Relaxed structures from a DFT study of Cr on Zn's site in ZnInGaO4 (R3m); ordered model

They can include metastable forms, forms that only their symmetry keeps from distorting, and reference structures, such as a clean host or a free molecule. Many lattices were held, and may come from another functional.

A supercell with the defect (1 Cr, 9 Ga, 9 In, 36 O and 8 Zn atoms, charge +2, net moment 2 μB), relaxed in r2SCAN:
63
Lattice="-4.9757 -8.6182 0 -9.9514 0 0 3.3171 -3.8303 -8.603" pbc="T T T"
Zn -3.369 -9.556 -8.592
Zn -4.985 -6.756 -8.592
Cr -6.639 -3.832 -8.476
O -1.652 -10.677 -8.15
O -5.096 -4.708 -8.15
O -8.285 -10.527 -8.051
O 1.772 -4.72 -8.136
O -4.991 -10.535 -8.04
O -6.645 -7.67 -8.04
O -3.307 -7.653 -8.043
O 0.001 -7.65 -8.047
O -1.65 -4.789 -8.047
O -6.637 -3.832 -6.3
O -9.991 -9.592 -6.17
O -3.287 -9.592 -6.168
O -4.975 -6.669 -6.169
O -3.351 -3.856 -6.169
Ga -8.301 -10.537 -6.085
Ga -4.977 -10.531 -6.065
O -6.637 -9.577 -6.069
Ga -9.959 -7.659 -6.077
Ga -6.634 -7.662 -6.066
Ga -3.318 -7.661 -6.064
O -8.291 -6.673 -6.133
O -1.669 -6.709 -6.062
Ga -1.662 -4.795 -6.077
O 0.027 -3.844 -6.132
Ga -11.611 -10.528 -5.994
Ga -8.302 -4.793 -5.994
Ga -4.971 -4.791 -5.994
O -9.933 -7.677 -4.137
O -6.598 -7.656 -4.101
O -3.374 -7.693 -4.101
O -8.252 -4.764 -4.096
O -5.016 -4.775 -4.1
O -1.664 -4.762 -4.136
O -6.644 -1.955 -4.1
O -3.34 -1.927 -4.146
O 0.022 -1.885 -4.101
In -6.648 -9.583 -3.062
In -11.609 -6.701 -3.085
In -13.264 -9.58 -2.99
In -9.947 -9.579 -3.041
In -8.289 -6.706 -3.034
In -4.978 -6.695 -2.99
In -9.953 -3.824 -3.034
In -3.319 -3.823 -3.04
In -6.632 -3.828 -2.944
O -11.606 -8.611 -1.99
O -8.279 -8.625 -1.988
O -9.953 -5.746 -2.005
O -3.31 -5.743 -1.99
O -4.96 -2.862 -1.971
O -1.658 -2.855 -1.988
O -6.633 -5.759 -1.947
O -8.305 -2.863 -1.947
O -4.981 -8.62 -1.765
Zn -11.559 -8.583 -0.027
Zn -8.332 -8.586 -0.031
Zn -13.214 -5.716 -0.027
Zn -9.952 -5.743 -0.032
Zn -11.604 -2.919 -0.031
Zn -4.972 -2.868 -0.011

A supercell with the defect (1 Cr, 25 Ga, 25 In, 100 O and 24 Zn atoms, charge +2, net moment 2 μB), relaxed in r2SCAN:
175
Lattice="-8.2929 -4.7879 8.603 0 9.5758 8.603 -8.2929 4.7879 -8.603" pbc="T T T"
Cr -8.293 4.788 -8.486
O -8.293 4.788 -6.302
Ga -9.959 3.826 -5.99
Ga -6.626 3.826 -5.99
Ga -8.292 6.712 -5.99
O -9.908 3.855 -4.097
O -6.677 3.855 -4.097
O -8.292 6.653 -4.097
In -13.262 1.919 -3.065
In -3.323 1.919 -3.066
In -8.292 10.527 -3.066
In -9.945 1.911 -3.014
In -6.639 1.911 -3.014
In -11.611 4.795 -3.014
In -4.974 4.795 -3.014
In -9.958 7.658 -3.014
In -6.627 7.658 -3.014
In -8.292 4.788 -2.921
O -11.608 2.874 -1.984
O -4.977 2.874 -1.984
O -8.292 8.617 -1.984
O -8.292 2.856 -1.95
O -9.966 5.754 -1.95
O -6.619 5.754 -1.95
Zn -13.209 0.025 -0.027
Zn -3.377 0.025 -0.028
Zn -14.875 2.912 -0.027
Zn -11.597 2.88 -0.007
Zn -8.292 2.86 0.032
Zn -4.988 2.88 -0.007
Zn -1.71 2.913 -0.027
Zn -9.962 5.752 0.032
Zn -6.622 5.752 0.032
Zn -8.292 8.604 -0.007
Zn -9.959 11.426 -0.027
Zn -6.625 11.426 -0.027
O -13.272 1.913 0.549
O -3.313 1.913 0.549
O -8.292 4.788 0.548
O -8.292 10.538 0.549
O -9.962 1.898 0.554
O -6.622 1.898 0.554
O -11.63 4.787 0.555
O -4.955 4.787 0.555
O -9.96 7.679 0.555
O -6.625 7.679 0.554
O -13.303 -0.026 2.436
O -3.282 -0.026 2.436
O -14.967 2.856 2.435
O -1.618 2.856 2.436
O -9.957 11.534 2.436
O -6.628 11.534 2.435
Ga -11.605 -0.971 2.527
Ga -8.292 -0.963 2.531
Ga -4.979 -0.971 2.527
O -9.957 -0.01 2.513
O -6.628 -0.01 2.513
Ga -13.277 1.91 2.522
Ga -9.956 1.91 2.525
Ga -6.629 1.91 2.525
Ga -3.308 1.91 2.522
O -11.624 2.865 2.504
O -8.292 2.867 2.49
O -4.961 2.865 2.504
Ga -14.936 4.799 2.527
Ga -11.617 4.787 2.525
Ga -8.292 4.788 2.523
Ga -4.968 4.787 2.525
Ga -1.648 4.799 2.527
O -13.279 5.746 2.513
O -9.956 5.749 2.49
O -6.629 5.749 2.49
O -3.305 5.746 2.513
Ga -13.273 7.664 2.531
Ga -9.953 7.668 2.525
Ga -6.631 7.668 2.524
Ga -3.312 7.664 2.531
O -11.615 8.628 2.513
O -8.292 8.635 2.504
O -4.969 8.628 2.513
Ga -11.624 10.537 2.527
Ga -8.292 10.544 2.522
Ga -4.961 10.537 2.527
O -8.292 -0.953 4.487
O -11.636 -0.943 4.476
O -4.949 -0.943 4.476
O -13.296 1.9 4.463
O -9.954 1.92 4.472
O -6.631 1.92 4.472
O -3.289 1.9 4.463
O -14.928 4.758 4.476
O -11.607 4.783 4.472
O -8.292 4.788 4.469
O -4.977 4.783 4.472
O -1.657 4.758 4.476
O -13.265 7.659 4.487
O -9.946 7.661 4.472
O -6.639 7.661 4.472
O -3.32 7.659 4.487
O -11.584 10.549 4.476
O -5.001 10.549 4.476
O -8.292 10.565 4.463
In -9.953 0.012 5.541
In -6.632 0.012 5.541
In -11.608 2.874 5.543
In -8.292 2.878 5.549
In -4.977 2.874 5.543
In -13.259 5.738 5.541
In -9.946 5.743 5.549
In -6.638 5.743 5.549
In -3.326 5.738 5.541
In -11.598 8.614 5.541
In -8.292 8.616 5.543
In -4.986 8.614 5.541
In -8.292 -2.852 5.581
In -14.909 8.608 5.581
In -1.676 8.608 5.581
O -9.958 -1.908 6.619
O -6.627 -1.908 6.619
O -11.605 0.966 6.618
O -8.292 0.962 6.607
O -4.98 0.966 6.618
O -13.259 3.83 6.618
O -9.951 3.831 6.612
O -6.634 3.831 6.612
O -3.326 3.83 6.618
O -14.924 6.694 6.619
O -11.606 6.701 6.607
O -8.292 6.703 6.612
O -4.979 6.701 6.607
O -1.661 6.694 6.619
O -13.258 9.578 6.619
O -9.946 9.568 6.618
O -6.639 9.568 6.618
O -3.327 9.579 6.619
Zn -11.6 0.974 8.593
Zn -8.292 0.989 8.571
Zn -4.984 0.973 8.593
Zn -13.25 3.831 8.593
Zn -9.943 3.835 8.582
Zn -6.642 3.835 8.582
Zn -3.335 3.831 8.593
Zn -11.583 6.688 8.571
Zn -8.292 6.694 8.582
Zn -5.002 6.688 8.571
Zn -9.942 9.56 8.593
Zn -6.643 9.56 8.593
O -8.293 -3.014 9.05
O -15.049 8.689 9.049
O -1.537 8.689 9.049
O -9.93 0.004 9.16
O -6.655 0.004 9.16
O -11.597 2.88 9.166
O -8.292 2.881 9.172
O -4.988 2.88 9.166
O -9.944 5.742 9.172
O -6.64 5.742 9.172
O -13.254 5.762 9.16
O -3.331 5.762 9.16
O -11.617 8.598 9.159
O -8.292 8.604 9.166
O -4.968 8.598 9.159
Ga -8.292 2.89 11.146
O -9.947 3.833 11.147
O -6.638 3.833 11.147
Ga -9.937 5.738 11.146
Ga -6.648 5.738 11.146
O -8.292 6.699 11.147
O -8.292 0.981 11.156
O -11.59 6.692 11.156
O -4.995 6.692 11.156
O -8.292 2.911 13.138
O -9.918 5.727 13.138
O -6.667 5.727 13.138
O -8.292 4.788 15.447

A supercell with the defect (1 Cr, 9 Ga, 9 In, 36 O and 8 Zn atoms, charge +2, net moment 2 μB), relaxed in HSE06:
63
Lattice="-4.9688 -8.6062 0 -9.9376 0 0 3.3125 -3.825 -8.6122" pbc="T T T"
Zn -3.362 -9.544 -8.611
Zn -4.978 -6.744 -8.611
Cr -6.627 -3.826 -8.497
O -1.648 -10.675 -8.165
O -5.099 -4.695 -8.166
O 1.785 -4.706 -8.151
O -8.272 -10.512 -8.051
O -4.981 -10.52 -8.041
O -6.633 -7.659 -8.041
O -3.303 -7.644 -8.046
O 0.006 -7.641 -8.049
O -1.646 -4.779 -8.049
O -6.625 -3.826 -6.298
O -9.98 -9.581 -6.168
O -3.277 -9.581 -6.164
O -4.966 -6.655 -6.165
O -3.349 -3.854 -6.167
Ga -8.289 -10.524 -6.089
Ga -4.967 -10.516 -6.07
O -6.625 -9.564 -6.07
Ga -6.622 -7.651 -6.07
Ga -9.944 -7.649 -6.083
Ga -3.311 -7.65 -6.069
O -8.276 -6.658 -6.131
O -1.666 -6.7 -6.068
Ga -1.658 -4.788 -6.083
O 0.034 -3.84 -6.131
Ga -11.594 -10.514 -5.986
Ga -8.287 -4.785 -5.987
Ga -4.963 -4.785 -5.985
O -3.334 -1.925 -4.15
O -9.918 -7.666 -4.143
O -3.368 -7.682 -4.102
O -6.585 -7.647 -4.102
O -8.239 -4.757 -4.096
O -5.008 -4.768 -4.099
O -1.66 -4.756 -4.143
O -6.632 -1.954 -4.099
O 0.022 -1.88 -4.101
In -9.93 -9.566 -3.051
In -6.639 -9.571 -3.072
In -11.59 -6.692 -3.096
In -3.311 -3.818 -3.05
In -13.244 -9.567 -2.999
In -8.276 -6.698 -3.045
In -4.969 -6.687 -2.998
In -9.938 -3.819 -3.045
In -6.621 -3.823 -2.951
O -11.586 -8.598 -2.008
O -8.266 -8.613 -2.005
O -6.622 -5.751 -1.964
O -9.937 -5.738 -2.02
O -3.302 -5.735 -2.007
O -8.292 -2.86 -1.964
O -4.95 -2.858 -1.985
O -1.654 -2.853 -2.005
O -4.97 -8.607 -1.766
Zn -11.544 -8.57 -0.037
Zn -8.316 -8.573 -0.04
Zn -13.195 -5.711 -0.036
Zn -9.936 -5.736 -0.037
Zn -11.583 -2.914 -0.04
Zn -4.962 -2.864 -0.015

A supercell with the defect (1 Cr, 9 Ga, 9 In, 36 O and 8 Zn atoms, charge +2, net moment 2 μB), relaxed in PBEsol:
63
Lattice="-4.9748 -8.6167 0 -9.9497 0 0 3.3166 -3.8296 -8.5971" pbc="T T T"
Zn -3.366 -9.554 -8.586
Zn -4.983 -6.753 -8.586
Cr -6.636 -3.831 -8.466
O -1.649 -10.678 -8.151
O -5.095 -4.705 -8.15
O 1.776 -4.718 -8.136
O -8.281 -10.524 -8.048
O -4.99 -10.532 -8.038
O -6.642 -7.67 -8.038
O -3.302 -7.65 -8.041
O 0.003 -7.647 -8.046
O -1.647 -4.788 -8.046
O -6.634 -3.832 -6.31
O -9.989 -9.591 -6.174
O -3.284 -9.591 -6.173
O -4.972 -6.667 -6.174
O -3.349 -3.857 -6.173
Ga -8.297 -10.536 -6.081
Ga -4.974 -10.529 -6.062
O -6.633 -9.576 -6.064
Ga -9.956 -7.658 -6.075
Ga -6.63 -7.661 -6.062
Ga -3.314 -7.659 -6.06
O -8.287 -6.671 -6.136
O -1.667 -6.708 -6.058
Ga -1.659 -4.794 -6.075
O 0.029 -3.843 -6.135
Ga -11.607 -10.525 -5.988
Ga -8.299 -4.792 -5.989
Ga -4.968 -4.791 -5.987
O -9.928 -7.676 -4.134
O -6.594 -7.653 -4.097
O -3.372 -7.691 -4.097
O -8.249 -4.763 -4.092
O -5.014 -4.776 -4.095
O -1.662 -4.76 -4.134
O -6.643 -1.955 -4.095
O -3.338 -1.927 -4.143
O 0.025 -1.885 -4.097
In -6.643 -9.58 -3.058
In -11.605 -6.7 -3.086
In -13.262 -9.577 -2.983
In -9.943 -9.577 -3.039
In -8.285 -6.705 -3.032
In -4.975 -6.697 -2.982
In -9.95 -3.823 -3.032
In -3.316 -3.823 -3.038
In -6.629 -3.828 -2.942
O -11.6 -8.608 -1.989
O -8.276 -8.623 -1.987
O -9.95 -5.745 -2.006
O -3.305 -5.742 -1.989
O -4.957 -2.862 -1.972
O -1.656 -2.855 -1.987
O -6.631 -5.758 -1.945
O -8.302 -2.864 -1.945
O -4.978 -8.619 -1.759
Zn -11.558 -8.582 -0.027
Zn -8.325 -8.585 -0.031
Zn -13.212 -5.717 -0.027
Zn -9.948 -5.743 -0.035
Zn -11.598 -2.916 -0.031
Zn -4.968 -2.867 -0.013
